Relaxed structures: BaCa5O6

Biaxial strain was applied to BaCa5O6 in the (001) plane. Positive strain is tensile. Indices refer to the conventional cell of the ordered crystal (C2/m). On the cubic axes of the simpler crystal in which Ca and Ba aren't told apart, (001) is of the type {111}. The atoms and the rest of the lattice relaxed, so that the only stress is the imposed one.

BaCa5O6 (C2/m), -1.5% biaxial strain in the (001) plane, relaxed in HSE06 (VASP):
{"group": "C2/m", "cell": {"a": 5.972, "b": 10.354, "c": 6.08, "beta": 109.14}, "sites": [["Ba", "2a", 0, 0, 0], ["Ca", "2d", 0, 0.5, 0.5], ["Ca", "4g", 0, 0.3333, 0], ["Ca", "4h", 0, 0.1693, 0.5], ["O", "4i", 0.2336, 0.5, 0.2628], ["O", "8j", 0.2364, 0.3225, 0.7431]]}

BaCa5O6 (C2/m), -1.5% biaxial strain in the (001) plane, relaxed in PBEsol (VASP):
{"group": "C2/m", "cell": {"a": 5.934, "b": 10.283, "c": 6.042, "beta": 109.14}, "sites": [["Ba", "2a", 0, 0, 0], ["Ca", "2d", 0, 0.5, 0.5], ["Ca", "4g", 0, 0.3333, 0], ["Ca", "4h", 0, 0.1689, 0.5], ["O", "4i", 0.2332, 0.5, 0.2626], ["O", "8j", 0.236, 0.3223, 0.7426]]}

BaCa5O6 (C2/m), -1.5% biaxial strain in the (001) plane, relaxed in r2SCAN (VASP):
{"group": "C2/m", "cell": {"a": 5.978, "b": 10.357, "c": 6.085, "beta": 109.15}, "sites": [["Ba", "2a", 0, 0, 0], ["Ca", "2d", 0, 0.5, 0.5], ["Ca", "4g", 0, 0.3332, 0], ["Ca", "4h", 0, 0.1688, 0.5], ["O", "4i", 0.2332, 0.5, 0.2631], ["O", "8j", 0.2359, 0.3222, 0.7427]]}

BaCa5O6 (C2/m), +1.5% biaxial strain in the (001) plane, relaxed in HSE06 (VASP):
{"group": "C2/m", "cell": {"a": 6.154, "b": 10.669, "c": 6.002, "beta": 109.97}, "sites": [["Ba", "2a", 0, 0, 0], ["Ca", "2d", 0, 0.5, 0.5], ["Ca", "4g", 0, 0.3333, 0], ["Ca", "4h", 0, 0.171, 0.5], ["O", "4i", 0.2332, 0.5, 0.263], ["O", "8j", 0.2368, 0.3225, 0.7444]]}

BaCa5O6 (C2/m), +1.5% biaxial strain in the (001) plane, relaxed in PBEsol (VASP):
{"group": "C2/m", "cell": {"a": 6.115, "b": 10.596, "c": 5.956, "beta": 110.01}, "sites": [["Ba", "2a", 0, 0, 0], ["Ca", "2d", 0, 0.5, 0.5], ["Ca", "4g", 0, 0.3334, 0], ["Ca", "4h", 0, 0.1705, 0.5], ["O", "4i", 0.2329, 0.5, 0.2628], ["O", "8j", 0.2364, 0.3223, 0.744]]}

BaCa5O6 (C2/m), +1.5% biaxial strain in the (001) plane, relaxed in r2SCAN (VASP):
{"group": "C2/m", "cell": {"a": 6.16, "b": 10.673, "c": 6.001, "beta": 110.03}, "sites": [["Ba", "2a", 0, 0, 0], ["Ca", "2d", 0, 0.5, 0.5], ["Ca", "4g", 0, 0.3333, 0], ["Ca", "4h", 0, 0.1703, 0.5], ["O", "4i", 0.233, 0.5, 0.2635], ["O", "8j", 0.2362, 0.3221, 0.744]]}

BaCa5O6 (C2/m), +3% biaxial strain in the (001) plane, relaxed in HSE06 (VASP):
{"group": "C2/m", "cell": {"a": 6.245, "b": 10.827, "c": 5.962, "beta": 110.39}, "sites": [["Ba", "2a", 0, 0, 0], ["Ca", "2d", 0, 0.5, 0.5], ["Ca", "4g", 0, 0.3335, 0], ["Ca", "4h", 0, 0.172, 0.5], ["O", "4i", 0.2327, 0.5, 0.2628], ["O", "8j", 0.2369, 0.3225, 0.7449]]}

BaCa5O6 (C2/m), +3% biaxial strain in the (001) plane, relaxed in PBEsol (VASP):
{"group": "C2/m", "cell": {"a": 6.206, "b": 10.752, "c": 5.913, "beta": 110.45}, "sites": [["Ba", "2a", 0, 0, 0], ["Ca", "2d", 0, 0.5, 0.5], ["Ca", "4g", 0, 0.3335, 0], ["Ca", "4h", 0, 0.1715, 0.5], ["O", "4i", 0.2324, 0.5, 0.2628], ["O", "8j", 0.2366, 0.3223, 0.7446]]}

BaCa5O6 (C2/m), +3% biaxial strain in the (001) plane, relaxed in r2SCAN (VASP):
{"group": "C2/m", "cell": {"a": 6.251, "b": 10.83, "c": 5.958, "beta": 110.47}, "sites": [["Ba", "2a", 0, 0, 0], ["Ca", "2d", 0, 0.5, 0.5], ["Ca", "4g", 0, 0.3334, 0], ["Ca", "4h", 0, 0.1713, 0.5], ["O", "4i", 0.2326, 0.5, 0.2636], ["O", "8j", 0.2364, 0.3221, 0.7447]]}

BaCa5O6 (C2/m), +3% biaxial strain in the (001) plane, other dimensions held, relaxed in HSE06 (VASP):
{"group": "C2/m", "cell": {"a": 6.245, "b": 10.827, "c": 6.061, "beta": 110.1}, "sites": [["Ba", "2a", 0, 0, 0], ["Ca", "2d", 0, 0.5, 0.5], ["Ca", "4g", 0, 0.3336, 0], ["Ca", "4h", 0, 0.1724, 0.5], ["O", "4i", 0.2323, 0.5, 0.2621], ["O", "8j", 0.237, 0.3225, 0.7447]]}

BaCa5O6 (C2/m), +3% biaxial strain in the (001) plane, other dimensions held, relaxed in PBEsol (VASP):
{"group": "C2/m", "cell": {"a": 6.206, "b": 10.752, "c": 6.02, "beta": 110.12}, "sites": [["Ba", "2a", 0, 0, 0], ["Ca", "2d", 0, 0.5, 0.5], ["Ca", "4g", 0, 0.3336, 0], ["Ca", "4h", 0, 0.172, 0.5], ["O", "4i", 0.2321, 0.5, 0.2619], ["O", "8j", 0.2367, 0.3223, 0.7444]]}

BaCa5O6 (C2/m), +3% biaxial strain in the (001) plane, other dimensions held, relaxed in r2SCAN (VASP):
{"group": "C2/m", "cell": {"a": 6.251, "b": 10.83, "c": 6.064, "beta": 110.13}, "sites": [["Ba", "2a", 0, 0, 0], ["Ca", "2d", 0, 0.5, 0.5], ["Ca", "4g", 0, 0.3334, 0], ["Ca", "4h", 0, 0.1717, 0.5], ["O", "4i", 0.2323, 0.5, 0.2628], ["O", "8j", 0.2365, 0.3222, 0.7445]]}
